Computed properties of Ga4B3N7 (R3)

This crystal was derived from Ga4Al3As7 (R3; itself made from GaAs by substitution) by replacing Al by B, then replacing As by N.

Structure relaxed by HSE06 in the program VASP. Also run on that structure: SCAN (VASP). Relaxed separately: r2SCAN (VASP) and the machine-learned potential MACE-MPA-0.

Computing times, on virtual CPUs of a shared Intel Xeon server
Method | k-points | One run
HSE06 (VASP) | 3×3×3 | 3.8 min on 8 CPUs
r2SCAN (VASP) | 5×5×5 | 3 min on 1 CPU
SCAN (VASP) | 5×5×5 | 3.7 min on 1 CPU
MVS (VASP) | 5×5×5 | 2.6 min on 1 CPU
DD-r2SCANH (VASP) | 3×3×3 | 71 s on 12 CPUs
HSE06+BSE (VASP) | 6×6×6 | 21 min on 16 CPUs
MACE-MPA-0 | n/a | under 1 s on 1 CPU
One run is the wall time to compute the 14-atom cell from scratch, at fixed geometry with those k-points, plus any analysis of its bands, orbitals and charges, which differs between methods. One run of DD-r2SCANH (VASP) leaves out the run for its permittivity. Semilocal runs correct the energies, forces and stresses of HSE06 (VASP) for a coarse k-mesh, and a single run's time leaves them out. The time of a method with +BSE in its name includes its semilocal bands and screening, but not the run whose gap it borrows.

The HSE06 k-mesh is coarse, which can put its gap about 0.05 eV off.

The crystal is trigonal (R3). Its primitive cell in extended XYZ format, in Å:
14
Lattice="3.8501 2.2229 2.3688 -3.8501 2.2229 2.3688 0 -4.4457 2.3688" pbc="T T T"
B 1.104 -3.154 3.734
B -3.284 0.621 3.734
B 2.179 2.534 3.734
Ga 0 0 6.271
Ga -0.55 1.618 3.653
Ga -1.127 -1.285 3.653
Ga 1.676 -0.333 3.653
N -1.328 -1.175 5.546
N -1.851 0.354 2.977
N 1.682 -0.563 5.546
N 1.231 1.426 2.977
N 0.619 -1.779 2.977
N 0 0 1.073
N -0.354 1.738 5.546

Ga has 4 N at 1.89 to 1.94 Å; B has 4 N at 1.54 to 1.72 Å.

Property | Method and value
Band gap (eV) | HSE06 gives 4.70, r2SCAN gives 3.90, SCAN gives 3.90
Formation energy (eV/atom) | HSE06 gives −0.661, r2SCAN gives −0.725, MACE-MPA-0 gives −0.596
Volume per atom (Å³) | HSE06 gives 8.69, r2SCAN gives 8.78, MACE-MPA-0 gives 8.78
Bulk modulus (GPa) | MACE-MPA-0 gives 216
Harmonic-mean hole mass (m_e) | r2SCAN gives 0.56

In HSE06 the gap is indirect; the valence edge is mainly N p. Excitons were added by the Bethe-Salpeter equation (HSE06+BSE, in VASP), on r2SCAN bands moved rigidly to the gap of HSE06. The equation's k-mesh and limited bands can put its refractive index 5% off, or 10% near the absorption edge. HSE06's gap is often 1 to 3 eV too narrow in a wide-gap crystal, and about 1 eV in a thin film, which puts the excitons too low by as much, and an index up to 15% too high. In HSE06+BSE, the mean refractive index at 589 nm is 2.32.

At 0 K, MACE-MPA-0 finds no imaginary vibration at the zone centre.